Tetragonal Ag2ZnCl4 from first principles

The starting structure is a calculated one from the Open Quantum Materials Database.

The geometry is from r2SCAN (our DFT code, 500 eV cutoff) under symmetry constraints. Values from PBEsol (our DFT code) and the machine-learned potential PET-OMat-S follow a separate relaxation.

Computing times, on virtual CPUs of a shared AMD EPYC server
Method | k-points | One run
r2SCAN (our DFT code) | 7×7×7 | 95 s on 1 CPU
r2SCAN (VASP) | 7×7×7 | not given
PBEsol (our DFT code) | 7×7×7 | 53 s on 1 CPU
r2SCAN+D3(BJ) (our DFT code) | 7×7×7 | 38 s on 1 CPU
TASK (VASP) | 7×7×7 | not given
HSE06 (our DFT code) | 7×7×7 | 2.3 min on 8 CPUs
B1WC (VASP) | 2×2×2 | not given
PET-OMat-S | n/a | under 1 s on 1 CPU
One run is the wall time to compute the 7-atom cell from scratch, at fixed geometry with those k-points, plus any analysis of its bands, orbitals and charges, which differs between methods. Semilocal runs correct the energies, forces and stresses of B1WC (VASP) for a coarse k-mesh, and a single run's time leaves them out.

The crystal is tetragonal (I-4). Its primitive cell in POSCAR format:
Ag2ZnCl4
1.0
-2.8566 2.8566 5.4827
2.8566 -2.8566 5.4827
2.8566 2.8566 -5.4827
Cl Zn Ag
4 1 2
Direct
0.4177 0.8686 0.0398
0.1314 0.1711 0.549
0.8289 0.3779 0.9602
0.6221 0.5823 0.451
0.5 0.5 0
0 0 0
0.25 0.75 0.5

Zn has 4 Cl at 2.27 Å; Ag has 4 Cl at 2.59 to 2.60 Å.

Property | Method and value
Formation energy (eV/atom) | r2SCAN gives −0.937, PBEsol gives −0.745, PET-OMat-S gives −0.917
Bulk modulus (GPa) | PBEsol gives 13, PET-OMat-S gives 11
Shear modulus (GPa) | PBEsol gives 4, PET-OMat-S gives 4

At 0 K, PBEsol finds no imaginary vibration at the zone centre.